Relaxed structures: LaIn3

The outermost plane of In on both faces of a (111) film of LaIn3 was replaced by Zn, Cd or Pb. The film has 12 atoms in its cell. They relaxed, at the in-plane lattice that an earlier step gave it.

A (111) film of LaIn3, about 8 Å thick, relaxed in PBEsol (GPAW):
12
Lattice="6.6513 0 0 -3.3256 5.7602 0 0 0 18.4214" pbc="T T F"
La 3.326 1.92 6.516
In 0 1.797 6.563
In -1.769 4.862 6.563
In 1.769 4.862 6.563
In 1.663 0.96 9.211
In 4.988 0.96 9.211
La 0 3.84 9.211
In 3.326 3.84 9.211
La 0 0 11.905
In 3.326 0.123 11.859
In 1.769 2.819 11.859
In 4.882 2.819 11.859

A (111) film of LaIn3, about 8 Å thick, with Cd for the outermost In, relaxed in PBEsol (GPAW):
12
Lattice="6.6513 0 0 -3.3256 5.7602 0 0 0 18.3861" pbc="T T F"
La 3.326 1.92 6.457
Cd 0 1.769 6.649
Cd -1.794 4.876 6.649
Cd 1.794 4.876 6.649
In 1.663 0.96 9.193
In 4.988 0.96 9.193
La 0 3.84 9.193
In 3.326 3.84 9.193
Cd 3.326 0.151 11.737
Cd 1.794 2.804 11.737
Cd 4.857 2.804 11.737
La 0 0 11.929

A (111) film of LaIn3, about 8 Å thick, with Pb for the outermost In, relaxed in PBEsol (GPAW) (doubtful):
12
Lattice="6.6513 0 0 -3.3256 5.7602 0 0 0 18.3861" pbc="T T F"
Pb 0 1.879 6.344
Pb -1.699 4.821 6.344
Pb 1.699 4.821 6.344
La 3.326 1.92 6.498
In 1.663 0.96 9.193
In 4.988 0.96 9.193
La 0 3.84 9.193
In 3.326 3.84 9.193
La 0 0 11.888
Pb 3.326 0.041 12.042
Pb 1.699 2.859 12.042
Pb 4.953 2.859 12.042
